Relaxed structures: Mg2SnSe3

In Mg2SnSe3, one Sn atom in 5 was replaced by Ga or Bi. All runs used one cell of 30 atoms, in which the atoms and the lattice relaxed.

Mg2SnSe3 (Immm), relaxed in r2SCAN:
{"group": "Immm", "cell": {"a": 3.981, "b": 5.77, "c": 12.069}, "sites": [["Mg", "4i", 0, 0, 0.166], ["Se", "2b", 0, 0.5, 0.5], ["Se", "4j", 0, 0.5, 0.1818], ["Sn", "2c", 0, 0, 0.5]]}

Ga substituting for Sn in Mg2SnSe3 (Immm), 1 in 5, relaxed in r2SCAN:
{"group": "C2/m", "cell": {"a": 13.233, "b": 12.057, "c": 9.761, "beta": 119.4}, "sites": [["Ga", "2a", 0, 0, 0], ["Mg", "4g", 0, 0.3324, 0], ["Mg", "8j", 0.0982, 0.166, 0.3955], ["Mg", "8j", 0.2003, 0.3323, 0.8027], ["Se", "2c", 0, 0, 0.5], ["Se", "4h", 0, 0.3194, 0.5], ["Se", "4i", 0.0962, 0.5, 0.895], ["Se", "4i", 0.1914, 0, 0.2863], ["Se", "8j", 0.0998, 0.1791, 0.9012], ["Se", "8j", 0.2005, 0.3199, 0.3011], ["Sn", "4i", 0.1057, 0.5, 0.4078], ["Sn", "4i", 0.1991, 0, 0.8042]]}

Ga substituting for Sn in Mg2SnSe3 (Immm), 1 in 5, relaxed in PBEsol:
{"group": "C2/m", "cell": {"a": 13.161, "b": 11.956, "c": 9.705, "beta": 119.51}, "sites": [["Ga", "2a", 0, 0, 0], ["Mg", "4g", 0, 0.3335, 0], ["Mg", "8j", 0.0985, 0.1649, 0.396], ["Mg", "8j", 0.1997, 0.3327, 0.8027], ["Se", "2c", 0, 0, 0.5], ["Se", "4h", 0, 0.3198, 0.5], ["Se", "4i", 0.0955, 0.5, 0.894], ["Se", "4i", 0.1907, 0, 0.2845], ["Se", "8j", 0.0993, 0.1778, 0.9018], ["Se", "8j", 0.2008, 0.3205, 0.3014], ["Sn", "4i", 0.1064, 0.5, 0.4091], ["Sn", "4i", 0.1998, 0, 0.8042]]}

Bi substituting for Sn in Mg2SnSe3 (Immm), 1 in 5, spin-polarized, relaxed in r2SCAN (doubtful):
{"group": "C2/m", "cell": {"a": 13.222, "b": 12.136, "c": 9.838, "beta": 117.95}, "sites": [["Bi", "2a", 0, 0, 0], ["Mg", "4g", 0, 0.3363, 0], ["Mg", "8j", 0.1014, 0.167, 0.4028], ["Mg", "8j", 0.1996, 0.3347, 0.7979], ["Se", "2c", 0, 0, 0.5], ["Se", "4h", 0, 0.3185, 0.5], ["Se", "4i", 0.1008, 0.5, 0.9001], ["Se", "4i", 0.2009, 0, 0.3018], ["Se", "8j", 0.0986, 0.1845, 0.8995], ["Se", "8j", 0.201, 0.319, 0.3001], ["Sn", "4i", 0.0983, 0.5, 0.3973], ["Sn", "4i", 0.1982, 0, 0.8001]]}

Bi substituting for Sn in Mg2SnSe3 (Immm), 1 in 5, spin-polarized, relaxed in PBEsol:
{"group": "C2/m", "cell": {"a": 13.196, "b": 12.017, "c": 9.779, "beta": 118.3}, "sites": [["Bi", "2a", 0, 0, 0], ["Mg", "4g", 0, 0.3363, 0], ["Mg", "8j", 0.1011, 0.166, 0.4024], ["Mg", "8j", 0.1999, 0.3354, 0.7978], ["Se", "2c", 0, 0, 0.5], ["Se", "4h", 0, 0.319, 0.5], ["Se", "4i", 0.1007, 0.5, 0.8998], ["Se", "4i", 0.2009, 0, 0.3021], ["Se", "8j", 0.0991, 0.1821, 0.8996], ["Se", "8j", 0.2, 0.3197, 0.2995], ["Sn", "4i", 0.0978, 0.5, 0.3974], ["Sn", "4i", 0.1994, 0, 0.7993]]}
